Relaxed structures: ScNbSn4

Biaxial strain was applied to ScNbSn4 in the (010) plane. Positive strain is tensile. Indices refer to the conventional cell of the ordered crystal (F222). The atoms and the rest of the lattice relaxed, so that the only stress is the imposed one.

ScNbSn4 (F222), +1% biaxial strain in the (010) plane, relaxed in PBEsol (GPAW):
{"group": "F222", "cell": {"a": 5.59, "b": 9.371, "c": 9.869}, "sites": [["Nb", "4d", 0.25, 0.25, 0.75], ["Sc", "4b", 0, 0, 0.5], ["Sn", "8f", 0, 0.169, 0], ["Sn", "8i", 0.25, 0.0781, 0.25]]}

ScNbSn4 (F222), +2% biaxial strain in the (010) plane, relaxed in PBEsol (GPAW):
{"group": "F222", "cell": {"a": 5.645, "b": 9.34, "c": 9.967}, "sites": [["Nb", "4d", 0.25, 0.25, 0.75], ["Sc", "4b", 0, 0, 0.5], ["Sn", "8f", 0, 0.169, 0], ["Sn", "8i", 0.25, 0.0777, 0.25]]}

ScNbSn4 (F222), +3% biaxial strain in the (010) plane, relaxed in PBEsol (GPAW):
{"group": "F222", "cell": {"a": 5.7, "b": 9.31, "c": 10.064}, "sites": [["Nb", "4d", 0.25, 0.25, 0.75], ["Sc", "4b", 0, 0, 0.5], ["Sn", "8f", 0, 0.169, 0], ["Sn", "8i", 0.25, 0.0774, 0.25]]}

ScNbSn4 (F222), +3% biaxial strain in the (010) plane, other dimensions held, relaxed in PBEsol (GPAW):
{"group": "F222", "cell": {"a": 5.7, "b": 9.404, "c": 10.064}, "sites": [["Nb", "4d", 0.25, 0.25, 0.75], ["Sc", "4b", 0, 0, 0.5], ["Sn", "8f", 0, 0.1692, 0], ["Sn", "8i", 0.25, 0.0773, 0.25]]}
